Relaxed structures: MgHg2Te3

In MgHg2Te3, one Te atom in 18 (site 1 of 3) was replaced by Br or Sb. All runs used one cell of 36 atoms, in which the atoms and the lattice relaxed.

MgHg2Te3 (Cc), relaxed in r2SCAN+D3(BJ):
{"group": "Cc", "cell": {"a": 7.949, "b": 13.764, "c": 7.974, "beta": 109.61}, "sites": [["Hg", "4a", 0.0013, 0.4172, 0.0008], ["Hg", "4a", 0.0028, 0.2488, 0.5026], ["Mg", "4a", 0.4997, 0.4169, 0.4984], ["Te", "4a", 0.3716, 0.0842, 0.1242], ["Te", "4a", 0.3797, 0.4199, 0.1292], ["Te", "4a", 0.3799, 0.2522, 0.6258]]}

Br substituting for Te (site 1 of 3) in MgHg2Te3 (Cc), 1 in 18, relaxed in r2SCAN:
36
Lattice="-1.3217 -6.9618 -7.5937 -1.3211 6.9665 -7.5981 10.7305 0.0029 -7.5801" pbc="T T T"
Te 8.03 1.133 -19.959
Mg 6.786 -1.188 -18.974
Te 6.665 -1.121 -16.175
Te 2.763 1.193 -16.161
Te 6.646 3.46 -16.184
Hg 5.342 -3.505 -15.175
Mg 5.389 1.166 -15.175
Hg 1.523 -1.149 -15.149
Hg 9.159 3.945 -15.069
Hg 9.19 -1.532 -15.031
Te 5.313 1.118 -12.382
Te 5.346 -3.452 -12.329
Te 1.416 -1.229 -12.296
Te 9.431 -1.101 -12.276
Te 9.387 3.469 -12.319
Te 1.395 3.565 -12.297
Te 5.458 5.779 -12.328
Hg 0.056 1.164 -11.858
Hg 4.05 -5.838 -11.43
Hg 0.032 -3.591 -11.416
Hg 8.044 -3.43 -11.446
Mg 4.061 -1.158 -11.349
Hg 7.94 1.195 -11.347
Hg 4.102 3.494 -11.339
Te 3.998 -1.063 -8.559
Te 0.104 5.896 -8.573
Te 0.075 -3.523 -8.541
Br 0.122 1.166 -8.494
Te 8.102 1.174 -8.505
Te 3.975 3.39 -8.508
Mg -1.286 -5.791 -7.601
Hg 2.782 -3.44 -7.562
Hg 6.679 -1.126 -7.584
Mg 2.492 1.139 -7.645
Te 2.687 1.07 -4.834
Mg 1.35 -1.14 -3.774

Br substituting for Te (site 1 of 3) in MgHg2Te3 (Cc), 1 in 18, relaxed in PBEsol:
36
Lattice="-1.33 -6.881 -7.5262 -1.3147 6.8974 -7.5438 10.6428 0.0214 -7.5027" pbc="T T T"
Te 7.945 1.161 -19.763
Mg 6.704 -1.162 -18.815
Te 6.581 3.457 -16.05
Te 6.605 -1.099 -16.025
Te 2.714 1.19 -16.033
Hg 5.284 -3.44 -15.048
Hg 1.464 -1.118 -15.026
Mg 5.324 1.177 -15.035
Hg 9.143 -1.419 -14.929
Hg 9.092 3.871 -14.948
Te 5.27 1.142 -12.252
Te 5.299 -3.418 -12.229
Te 1.397 -1.2 -12.198
Te 9.347 -1.068 -12.177
Te 9.326 3.426 -12.212
Te 1.371 3.514 -12.206
Te 5.395 5.735 -12.231
Hg 0.024 1.151 -11.693
Hg 3.991 -5.754 -11.323
Hg 0.014 -3.512 -11.31
Hg 7.96 -3.359 -11.334
Mg 4.029 -1.136 -11.237
Hg 7.88 1.191 -11.245
Hg 4.035 3.485 -11.24
Te 0.07 -3.467 -8.476
Te 3.963 -1.054 -8.457
Br 0.064 1.148 -8.462
Te 0.104 5.819 -8.495
Te 8.03 1.172 -8.432
Te 3.945 3.374 -8.435
Mg 2.447 1.144 -7.588
Mg -1.294 -5.719 -7.524
Hg 2.735 -3.404 -7.494
Hg 6.624 -1.094 -7.507
Te 2.665 1.091 -4.79
Mg 1.339 -1.119 -3.739

Sb substituting for Te (site 1 of 3) in MgHg2Te3 (Cc), 1 in 18, relaxed in r2SCAN:
36
Lattice="-1.2632 -6.893 -7.55 -1.2898 6.9124 -7.5632 10.7398 -0.0133 -7.6058" pbc="T T T"
Te 8.14 1.114 -19.913
Mg 6.808 -1.132 -18.906
Te 6.787 -1.094 -16.111
Te 2.795 1.165 -16.062
Te 6.769 3.426 -16.079
Hg 5.464 -3.419 -15.166
Hg 1.376 -1.145 -15.165
Mg 9.471 -5.758 -15.142
Mg 5.442 1.152 -15.125
Te 9.377 3.5 -12.365
Te 5.4 -3.429 -12.319
Te 9.433 -1.194 -12.324
Te 1.43 -1.124 -12.324
Te 5.416 1.117 -12.331
Te 1.345 3.475 -12.341
Te 5.425 5.751 -12.307
Hg 8.081 -3.507 -11.355
Hg 0.055 -3.405 -11.366
Mg 4.069 -1.143 -11.381
Hg 8.134 1.15 -11.396
Hg 4.017 3.429 -11.431
Hg 4.083 -5.751 -11.333
Hg 0.056 1.159 -11.174
Te 4.08 -1.15 -8.579
Te 4.046 3.453 -8.565
Te -0.01 -3.445 -8.52
Sb 0.253 1.152 -8.465
Te 8.09 1.161 -8.54
Te -0.027 5.78 -8.546
Hg -1.233 3.266 -7.656
Hg 2.665 -3.441 -7.627
Hg 6.748 -1.153 -7.585
Hg -1.229 -0.961 -7.587
Mg 2.898 1.133 -7.514
Te 2.667 1.128 -4.737
Mg 1.343 -1.154 -3.779

Sb substituting for Te (site 1 of 3) in MgHg2Te3 (Cc), 1 in 18, relaxed in PBEsol:
36
Lattice="-1.2524 -6.8417 -7.4919 -1.2758 6.8581 -7.5029 10.651 -0.0121 -7.5488" pbc="T T T"
Te 8.084 1.119 -19.745
Mg 6.756 -1.126 -18.755
Te 6.743 -1.102 -15.972
Te 6.73 3.409 -15.962
Te 2.767 1.154 -15.946
Hg 5.414 -3.4 -15.05
Mg 9.394 -5.71 -15.025
Hg 1.377 -1.133 -15.048
Mg 5.404 1.145 -15.008
Te 1.346 3.431 -12.251
Te 9.304 3.459 -12.275
Te 5.362 -3.416 -12.231
Te 9.343 -1.181 -12.237
Te 1.402 -1.118 -12.235
Te 5.375 1.121 -12.224
Te 5.374 5.709 -12.22
Hg 4.051 -5.709 -11.251
Hg 8.012 -3.47 -11.27
Hg 0.05 -3.384 -11.276
Mg 4.031 -1.139 -11.295
Hg 8.062 1.139 -11.303
Hg 3.992 3.413 -11.337
Hg 0.069 1.147 -11.107
Te -0.002 -3.406 -8.458
Te 4.049 -1.154 -8.505
Te 8.012 1.15 -8.48
Te 4.017 3.441 -8.506
Te -0.018 5.722 -8.466
Sb 0.239 1.141 -8.405
Hg 2.649 -3.419 -7.566
Hg -1.217 3.259 -7.583
Hg 6.693 -1.149 -7.533
Hg -1.214 -0.974 -7.522
Mg 2.866 1.128 -7.457
Te 2.646 1.131 -4.687
Mg 1.331 -1.153 -3.749

Sb substituting for Te (site 1 of 3) in MgHg2Te3 (Cc), 1 in 18, relaxed in r2SCAN+D3(BJ):
36
Lattice="-1.2492 -6.8454 -7.5024 -1.2789 6.8679 -7.5179 10.6751 -0.0144 -7.5659" pbc="T T T"
Te 8.101 1.106 -19.796
Mg 6.775 -1.122 -18.793
Te 6.758 -1.08 -16.017
Te 2.788 1.159 -15.963
Te 6.735 3.402 -15.984
Mg 9.419 -5.719 -15.051
Hg 5.439 -3.389 -15.079
Hg 1.371 -1.137 -15.078
Mg 5.416 1.145 -15.032
Te 9.378 -1.191 -12.254
Te 1.428 -1.11 -12.253
Te 5.389 1.107 -12.258
Te 1.337 3.456 -12.273
Te 9.318 3.48 -12.302
Te 5.369 -3.404 -12.248
Te 5.396 5.712 -12.234
Hg 3.993 3.403 -11.369
Hg 4.063 -5.713 -11.261
Hg 8.03 -3.489 -11.287
Hg 0.058 -3.376 -11.302
Mg 4.047 -1.135 -11.314
Hg 8.092 1.143 -11.332
Hg 0.064 1.157 -11.106
Te -0.012 -3.421 -8.471
Te 4.062 -1.142 -8.532
Te 8.044 1.157 -8.494
Te 4.022 3.431 -8.52
Te -0.031 5.744 -8.497
Sb 0.274 1.143 -8.41
Hg 2.65 -3.416 -7.588
Hg -1.218 3.242 -7.614
Hg 6.714 -1.144 -7.54
Hg -1.21 -0.954 -7.535
Mg 2.897 1.124 -7.463
Te 2.648 1.121 -4.706
Mg 1.334 -1.146 -3.756
